Orthorhombic HfTi2Cu4Si4 from first principles

This crystal was built from Hf3Cu4Si4 (Immm) by replacing 66.7% of the Hf by Ti in an ordered pattern.

Method
Structure relaxed by r2SCAN in the program VASP. Also run on that structure: SOGGA11 (VASP). Relaxed separately: PBEsol (Quantum ESPRESSO) and the machine-learned potential PET-OMAD-S.

Computing times, on virtual CPUs of a shared AMD EPYC server
Method | k-points | One run
r2SCAN (VASP) | 8×8×8 | not given
r2SCAN (GPAW) | 8×8×8 | 12 min on 8 CPUs
PBEsol (Quantum ESPRESSO) | 8×8×8 | not given
SOGGA11 (VASP) | 8×8×8 | not given
PET-OMAD-S | n/a | under 1 s on 1 CPU
One run is the wall time to compute the 11-atom cell from scratch, at fixed geometry with those k-points, plus any analysis of its bands, orbitals and charges, which differs between methods.

SOGGA11 is a GGA of the Minnesota family, which keeps the gradient expansion to second order and was otherwise fitted to molecules. The density of states is a broadened average over interpolated bands, and can be 20% or more from the value at the Fermi level itself.

Structure
The crystal is orthorhombic (Imm2). Its primitive cell in fractional coordinates:
a, b, c = 3.832, 6.281, 7.338 Å; α, β, γ = 115.34°, 105.14°, 90°
Si 0.4983 0.6932 0.9966
Si 0.4983 0.3034 0.9966
Si 0.7874 0.7874 0.5748
Si 0.2155 0.2155 0.431
Cu 0.6722 0.978 0.3444
Cu 0.328 0.0247 0.656
Cu 0.6722 0.3664 0.3444
Cu 0.328 0.6313 0.656
Ti 0.0001 0.0001 0.0003
Ti 0.8781 0.3781 0.7562
Hf 0.1219 0.6219 0.2439

Properties
Formation energy (eV/atom): r2SCAN gives −0.470, PBEsol gives −0.517, PET-OMAD-S gives −0.523
Volume per atom (Å³): r2SCAN gives 13.89, PBEsol gives 13.70, PET-OMAD-S gives 13.72
Bulk modulus (GPa): PET-OMAD-S gives 145
Density of states within 0.4 eV of E_F (states/eV per atom): r2SCAN gives 0.49, PBEsol gives 0.51, SOGGA11 gives 0.53

It has no band gap in r2SCAN.

Stability
At 0 K, PET-OMAD-S finds it unstable, with imaginary vibration in a supercell of 44 atoms (down to 41i cm⁻¹). Its r2SCAN energy of mixing from Hf3Cu4Si4 and Ti3Cu4Si4 in the Immm structure is +9 meV/atom.